Computed properties of Sr2SnMnO6 (P-3m1)

This crystal was modelled from Sr2PbMnO6 (P3m1; itself made from BaMnO3 by substitution) by replacing Pb by Sn.

How was it computed?
The geometry is from PBEsol (our DFT code, 420 eV cutoff) under symmetry constraints. Single-point runs followed with the hybrid PBE0 (our DFT code) and rVV10+U (VASP; U = 4 eV on Mn d).

Computing times, on virtual CPUs of a shared Intel Xeon (Granite Rapids) server
Method | k-points | One run
PBEsol (our DFT code) | 5×5×4 | 20 s on 1 CPU
rVV10+U (VASP) | 5×5×4 | not given
mBJ (VASP) | 5×5×4 | not given
PBE0 (our DFT code) | 3×3×3 | 2.1 min on 2 CPUs
One run is the wall time to compute the 10-atom cell from scratch, at fixed geometry with those k-points, plus any analysis of its bands, orbitals and charges, which differs between methods.

A machine-learned potential finds that this structure, once disturbed, distorts and gains at least 32 meV per atom. The formation energy's elemental references include antiferromagnetic fcc Mn. Bulk Sr2SnMnO6 was computed with parallel spins. At its relaxed geometry under PBEsol, the lower of two antiparallel starts ends about 20 meV per magnetic atom lower, so the moment, gap and stability given are not the ground state's.

Where are the atoms?
The crystal is trigonal (P-3m1). Its primitive cell in POSCAR format:
Sr2SnMnO6
1.0
5.5436 0 0
-2.7718 4.8009 0
0 0 5.2092
O Mn Sr Sn
6 1 2 1
Direct
0.1567 0.8433 0.6924
0.1567 0.3134 0.6924
0.6866 0.8433 0.6924
0.8433 0.1567 0.2461
0.8433 0.6866 0.2461
0.3134 0.1567 0.2461
0 0 0.4692
0.6667 0.3333 0.6164
0.3333 0.6667 0.3221
0 0 0.9692

What is known of its stability?
At 0 K, PBEsol finds it unstable in this magnetic order.

What does the calculation predict?
Property | PBEsol | PBE0 | rVV10+U
Band gap (eV) | 1.32 | 4.73 | 2.35
Formation energy (eV/atom) | −2.179 | n/a | n/a
Spin moment per atom (μB) | 0.30 | 0.30 | 0.30
Volume per atom (Å³) | 13.86 | n/a | n/a
Bulk modulus (GPa) | 72 | n/a | n/a

In PBEsol the valence edge is mainly Mn d and O p; the conduction edge is mainly Mn d.